Computed properties of Nb4RuAlN2 (P-6m2)

This crystal was derived from Ti4RuAlN2 (P-6m2; itself made from Ti2AlN by substitution) by replacing Ti by Nb.

r2SCAN: meta-GGA DFT (our DFT code), gave the structure
PBEsol: plane-wave DFT (our DFT code), relaxed for itself

Computing times, on virtual CPUs of a shared Intel Xeon server
Method | k-points | One run
r2SCAN (our DFT code) | 14×14×3 | 96 s on 1 CPU
PBEsol (our DFT code) | 14×14×3 | 52 s on 1 CPU
TM (VASP) | 14×14×3 | not given
r2SCAN+D3(BJ)-ATM (our DFT code) | 14×14×3 | 60 s on 1 CPU
HSE06 (our DFT code) | 11×11×3 | 80 s on 6 CPUs
HISS (our DFT code) | 11×11×3 | 89 s on 6 CPUs
One run is the wall time to compute the 8-atom cell from scratch, at fixed geometry with those k-points, plus any analysis of its bands, orbitals and charges, which differs between methods.

The resistivity is only the part that phonons cause in a perfect, ordered crystal, by the Boltzmann equation with harmonic phonons and no thermal expansion. In tests, half of 74 compounds measured 1.1 to 2 times r2SCAN's value, or 1.2 to 2.1 times PBEsol's, in part from their defects. A quarter measured more, carbides often several times as much, and a few about a third less than was computed. With a mean free path under about 3 nm a real metal's resistivity begins to saturate. That is left out, and may be why PBEsol puts titanium's and vanadium's about 25% high. Vanadium's is 60% high in r2SCAN, which makes its coupling too strong. The mean over directions is the inverse of the mean conductivity, and is near a polycrystal's value.

Hexagonal, P-6m2 (No. 187), with a = 3.067 Å, c = 13.717 Å
N 2h (1/3, 2/3, 0.2439)
Al 1f (2/3, 1/3, 1/2)
Nb 2i (2/3, 1/3, 0.1545), 2g (0, 0, 0.3352)
Ru 1a (0, 0, 0)

At 0 K, r2SCAN finds no imaginary vibration in a supercell of 400 atoms.

Property | Method and value
Formation energy (eV/atom) | r2SCAN gives −0.712, PBEsol gives −0.729
Volume per atom (Å³) | r2SCAN gives 13.96, PBEsol gives 13.74
Resistivity from phonons at 300 K (mean over directions), in μΩ cm | r2SCAN gives 86.7, PBEsol gives 62.4
Bulk modulus (GPa) | PBEsol gives 223

It has no band gap in r2SCAN, and the states at the Fermi level are mainly Nb d and Ru d. It has none in HSE06 or HISS either.